Relaxed structures: Pb4MgS2Se3

In Pb4MgS2Se3, every Mg atom was replaced by Zn, Ge or Cd. Each began in the structure of Pb4MgS2Se3, and the atoms and the lattice relaxed within its symmetry.

Pb4MgS2Se3 (R-3m), relaxed in AM05+U (VASP):
{"group": "R-3m", "cell": {"a": 4.171, "c": 51.415}, "sites": [["Mg", "3a", 0, 0, 0], ["Pb", "6c", 0, 0, 0.2024], ["Pb", "6c", 0, 0, 0.3981], ["S", "6c", 0, 0, 0.0978], ["Se", "3b", 0, 0, 0.5], ["Se", "6c", 0, 0, 0.3053]]}

Pb4MgS2Se3 (R-3m), relaxed in r2SCAN+SOC (our DFT code):
{"group": "R-3m", "cell": {"a": 4.197, "c": 51.986}, "sites": [["Mg", "3a", 0, 0, 0], ["Pb", "6c", 0, 0, 0.2023], ["Pb", "6c", 0, 0, 0.3981], ["S", "6c", 0, 0, 0.0978], ["Se", "3b", 0, 0, 0.5], ["Se", "6c", 0, 0, 0.3055]]}

Pb4MgS2Se3 (R-3m), relaxed in HSE12s+SOC (our DFT code):
{"group": "R-3m", "cell": {"a": 4.19, "c": 51.752}, "sites": [["Mg", "3a", 0, 0, 0], ["Pb", "6c", 0, 0, 0.2023], ["Pb", "6c", 0, 0, 0.3981], ["S", "6c", 0, 0, 0.0978], ["Se", "3b", 0, 0, 0.5], ["Se", "6c", 0, 0, 0.3054]]}

Pb4ZnS2Se3 (R-3m), unstable to distortion according to a learned potential, relaxed in PBEsol (our DFT code):
{"group": "R-3m", "cell": {"a": 4.132, "c": 50.962}, "sites": [["Pb", "6c", 0, 0, 0.2029], ["Pb", "6c", 0, 0, 0.3966], ["S", "6c", 0, 0, 0.0968], ["Se", "3b", 0, 0, 0.5], ["Se", "6c", 0, 0, 0.3072], ["Zn", "3a", 0, 0, 0]]}

Pb4ZnS2Se3 (R-3m), unstable to distortion according to a learned potential, relaxed in r2SCAN (our DFT code):
{"group": "R-3m", "cell": {"a": 4.175, "c": 51.696}, "sites": [["Pb", "6c", 0, 0, 0.2028], ["Pb", "6c", 0, 0, 0.3967], ["S", "6c", 0, 0, 0.0969], ["Se", "3b", 0, 0, 0.5], ["Se", "6c", 0, 0, 0.3069], ["Zn", "3a", 0, 0, 0]]}

Pb4ZnS2Se3 (R-3m), unstable to distortion according to a learned potential, relaxed in AM05+U (VASP):
{"group": "R-3m", "cell": {"a": 4.133, "c": 51.029}, "sites": [["Pb", "6c", 0, 0, 0.203], ["Pb", "6c", 0, 0, 0.3965], ["S", "6c", 0, 0, 0.0967], ["Se", "3b", 0, 0, 0.5], ["Se", "6c", 0, 0, 0.3074], ["Zn", "3a", 0, 0, 0]]}

Pb4ZnS2Se3 (R-3m), unstable to distortion according to a learned potential, relaxed in r2SCAN+SOC (our DFT code):
{"group": "R-3m", "cell": {"a": 4.167, "c": 51.661}, "sites": [["Pb", "6c", 0, 0, 0.2028], ["Pb", "6c", 0, 0, 0.3968], ["S", "6c", 0, 0, 0.0969], ["Se", "3b", 0, 0, 0.5], ["Se", "6c", 0, 0, 0.307], ["Zn", "3a", 0, 0, 0]]}

Pb4ZnS2Se3 (R-3m), unstable to distortion according to a learned potential, relaxed in HSE12s+SOC (our DFT code):
{"group": "R-3m", "cell": {"a": 4.167, "c": 51.431}, "sites": [["Pb", "6c", 0, 0, 0.2027], ["Pb", "6c", 0, 0, 0.397], ["S", "6c", 0, 0, 0.097], ["Se", "3b", 0, 0, 0.5], ["Se", "6c", 0, 0, 0.3067], ["Zn", "3a", 0, 0, 0]]}

Pb4ZnS2Se3 (R-3m), unstable to distortion according to a learned potential, relaxed in optB88-vdW (CP2K):
{"group": "R-3m", "cell": {"a": 4.257, "c": 52.388}, "sites": [["Pb", "6c", 0, 0, 0.2028], ["Pb", "6c", 0, 0, 0.3967], ["S", "6c", 0, 0, 0.0969], ["Se", "3b", 0, 0, 0.5], ["Se", "6c", 0, 0, 0.3071], ["Zn", "3a", 0, 0, 0]]}

Pb4GeS2Se3 (R-3m), relaxed in AM05+U (VASP):
{"group": "R-3m", "cell": {"a": 4.182, "c": 51.506}, "sites": [["Ge", "3a", 0, 0, 0], ["Pb", "6c", 0, 0, 0.2023], ["Pb", "6c", 0, 0, 0.3983], ["S", "6c", 0, 0, 0.0981], ["Se", "3b", 0, 0, 0.5], ["Se", "6c", 0, 0, 0.3043]]}

Pb4GeS2Se3 (R-3m), relaxed in r2SCAN+SOC (our DFT code):
{"group": "R-3m", "cell": {"a": 4.217, "c": 51.991}, "sites": [["Ge", "3a", 0, 0, 0], ["Pb", "6c", 0, 0, 0.2022], ["Pb", "6c", 0, 0, 0.3984], ["S", "6c", 0, 0, 0.0981], ["Se", "3b", 0, 0, 0.5], ["Se", "6c", 0, 0, 0.3042]]}

Pb4GeS2Se3 (R-3m), relaxed in HSE12s+SOC (our DFT code):
{"group": "R-3m", "cell": {"a": 4.206, "c": 51.843}, "sites": [["Ge", "3a", 0, 0, 0], ["Pb", "6c", 0, 0, 0.2022], ["Pb", "6c", 0, 0, 0.3985], ["S", "6c", 0, 0, 0.0981], ["Se", "3b", 0, 0, 0.5], ["Se", "6c", 0, 0, 0.3042]]}

Pb4GeS2Se3 (R-3m), relaxed in optB88-vdW (CP2K):
{"group": "R-3m", "cell": {"a": 4.307, "c": 52.896}, "sites": [["Ge", "3a", 0, 0, 0], ["Pb", "6c", 0, 0, 0.2021], ["Pb", "6c", 0, 0, 0.3985], ["S", "6c", 0, 0, 0.0982], ["Se", "3b", 0, 0, 0.5], ["Se", "6c", 0, 0, 0.3039]]}

Pb4CdS2Se3 (R-3m), relaxed in PBEsol (our DFT code):
{"group": "R-3m", "cell": {"a": 4.196, "c": 51.171}, "sites": [["Cd", "3a", 0, 0, 0], ["Pb", "6c", 0, 0, 0.2023], ["Pb", "6c", 0, 0, 0.3987], ["S", "6c", 0, 0, 0.0982], ["Se", "3b", 0, 0, 0.5], ["Se", "6c", 0, 0, 0.3042]]}

Pb4CdS2Se3 (R-3m), relaxed in r2SCAN (our DFT code):
{"group": "R-3m", "cell": {"a": 4.241, "c": 51.906}, "sites": [["Cd", "3a", 0, 0, 0], ["Pb", "6c", 0, 0, 0.2022], ["Pb", "6c", 0, 0, 0.3987], ["S", "6c", 0, 0, 0.0982], ["Se", "3b", 0, 0, 0.5], ["Se", "6c", 0, 0, 0.304]]}

Pb4CdS2Se3 (R-3m), relaxed in AM05+U (VASP):
{"group": "R-3m", "cell": {"a": 4.204, "c": 51.263}, "sites": [["Cd", "3a", 0, 0, 0], ["Pb", "6c", 0, 0, 0.2022], ["Pb", "6c", 0, 0, 0.3988], ["S", "6c", 0, 0, 0.0982], ["Se", "3b", 0, 0, 0.5], ["Se", "6c", 0, 0, 0.304]]}

Pb4CdS2Se3 (R-3m), relaxed in r2SCAN+SOC (our DFT code):
{"group": "R-3m", "cell": {"a": 4.234, "c": 51.856}, "sites": [["Cd", "3a", 0, 0, 0], ["Pb", "6c", 0, 0, 0.2021], ["Pb", "6c", 0, 0, 0.3988], ["S", "6c", 0, 0, 0.0983], ["Se", "3b", 0, 0, 0.5], ["Se", "6c", 0, 0, 0.304]]}

Pb4CdS2Se3 (R-3m), relaxed in HSE12s+SOC (our DFT code):
{"group": "R-3m", "cell": {"a": 4.227, "c": 51.702}, "sites": [["Cd", "3a", 0, 0, 0], ["Pb", "6c", 0, 0, 0.2021], ["Pb", "6c", 0, 0, 0.3989], ["S", "6c", 0, 0, 0.0984], ["Se", "3b", 0, 0, 0.5], ["Se", "6c", 0, 0, 0.3039]]}

Pb4CdS2Se3 (R-3m), relaxed in optB88-vdW (CP2K):
{"group": "R-3m", "cell": {"a": 4.314, "c": 52.732}, "sites": [["Cd", "3a", 0, 0, 0], ["Pb", "6c", 0, 0, 0.2022], ["Pb", "6c", 0, 0, 0.3986], ["S", "6c", 0, 0, 0.0982], ["Se", "3b", 0, 0, 0.5], ["Se", "6c", 0, 0, 0.3043]]}

Pb4CdS2Se3 (R-3m), held on the lattice of Pb4MgS2Se3, relaxed in HSE06 (our DFT code):
{"group": "R-3m", "cell": {"a": 4.201, "c": 51.902}, "sites": [["Cd", "3a", 0, 0, 0], ["Pb", "6c", 0, 0, 0.2021], ["Pb", "6c", 0, 0, 0.3987], ["S", "6c", 0, 0, 0.0982], ["Se", "3b", 0, 0, 0.5], ["Se", "6c", 0, 0, 0.304]]}

Pb4CdS2Se3 (R-3m), held on the lattice of Pb4MgS2Se3, relaxed in PBEsol (our DFT code):
{"group": "R-3m", "cell": {"a": 4.165, "c": 51.333}, "sites": [["Cd", "3a", 0, 0, 0], ["Pb", "6c", 0, 0, 0.2022], ["Pb", "6c", 0, 0, 0.3987], ["S", "6c", 0, 0, 0.0982], ["Se", "3b", 0, 0, 0.5], ["Se", "6c", 0, 0, 0.3042]]}

Pb4CdS2Se3 (R-3m), held on the lattice of Pb4MgS2Se3, relaxed in r2SCAN (our DFT code):
{"group": "R-3m", "cell": {"a": 4.203, "c": 52.035}, "sites": [["Cd", "3a", 0, 0, 0], ["Pb", "6c", 0, 0, 0.2021], ["Pb", "6c", 0, 0, 0.3987], ["S", "6c", 0, 0, 0.0982], ["Se", "3b", 0, 0, 0.5], ["Se", "6c", 0, 0, 0.304]]}

Pb4CdS2Se3 (R-3m), held on the lattice of Pb4MgS2Se3, relaxed in AM05+U (VASP):
{"group": "R-3m", "cell": {"a": 4.171, "c": 51.402}, "sites": [["Cd", "3a", 0, 0, 0], ["Pb", "6c", 0, 0, 0.2022], ["Pb", "6c", 0, 0, 0.3987], ["S", "6c", 0, 0, 0.0982], ["Se", "3b", 0, 0, 0.5], ["Se", "6c", 0, 0, 0.304]]}

Pb4CdS2Se3 (R-3m), held on the lattice of Pb4MgS2Se3, relaxed in r2SCAN+SOC (our DFT code):
{"group": "R-3m", "cell": {"a": 4.197, "c": 51.986}, "sites": [["Cd", "3a", 0, 0, 0], ["Pb", "6c", 0, 0, 0.2021], ["Pb", "6c", 0, 0, 0.3988], ["S", "6c", 0, 0, 0.0983], ["Se", "3b", 0, 0, 0.5], ["Se", "6c", 0, 0, 0.304]]}

Pb4CdS2Se3 (R-3m), held on the lattice of Pb4MgS2Se3, relaxed in HSE12s+SOC (our DFT code):
{"group": "R-3m", "cell": {"a": 4.19, "c": 51.746}, "sites": [["Cd", "3a", 0, 0, 0], ["Pb", "6c", 0, 0, 0.2021], ["Pb", "6c", 0, 0, 0.3989], ["S", "6c", 0, 0, 0.0984], ["Se", "3b", 0, 0, 0.5], ["Se", "6c", 0, 0, 0.3039]]}

Pb4CdS2Se3 (R-3m), held on the lattice of Pb4MgS2Se3, relaxed in optB88-vdW (CP2K):
{"group": "R-3m", "cell": {"a": 4.275, "c": 52.848}, "sites": [["Cd", "3a", 0, 0, 0], ["Pb", "6c", 0, 0, 0.2021], ["Pb", "6c", 0, 0, 0.3986], ["S", "6c", 0, 0, 0.0982], ["Se", "3b", 0, 0, 0.5], ["Se", "6c", 0, 0, 0.3043]]}
